Crystal record: Ag2Zn2Sn (P4/mbm)

The starting structure is a calculated one from the Alexandria database (agm003028266).

The DFT code relaxed the cell in PBEsol, with the DFT code's soft PAW datasets, plane waves to 420 eV, Gaussian smearing of 0.1 eV. A copy was also relaxed with the machine-learned potential PET-OMAD-S and r2SCAN.

Computing times, on virtual CPUs of a shared Intel Xeon server
Method | k-points | One run
PBEsol | 4×4×11 | 78 s on 1 CPU
r2SCAN | 4×4×11 | 59 s on 1 CPU
HSE06 | 4×4×10 | 93 s on 6 CPUs
HSE12s | 4×4×10 | 93 s on 6 CPUs
PET-OMAD-S | n/a | under 1 s on 1 CPU
One run is the wall time to compute the 10-atom cell from scratch, at fixed geometry with those k-points, plus any analysis of its bands, orbitals and charges, which differs between methods.

PBEsol: This metal's shear constants change too much with the k-mesh or smearing to give. The density of states is a broadened average over interpolated bands, and can be 20% or more from the value at the Fermi level itself.

{"space_group": "P4/mbm (No. 127)", "abc_angstrom": [7.798, 7.798, 2.907], "angles": [90, 90, 90], "sites": [["Zn", "4h", 0.118, 0.382, 0.5], ["Ag", "4g", 0.3232, 0.1768, 0], ["Sn", "2b", 0, 0, 0.5]]}

Property | PBEsol | PET-OMAD-S | r2SCAN
Formation energy (eV/atom) | 0.020 | 0.004 | 0.095
Volume per atom (Å³) | 17.68 | 17.50 | 18.18
Bulk modulus (GPa) | n/a | 85 | n/a
Density of states at E_F (states/eV per atom) | 0.28 | n/a | 0.28

It has no band gap in PBEsol. It has none in HSE06 or HSE12s either.

At 0 K, PET-OMAD-S finds a vibration that is very soft or unstable.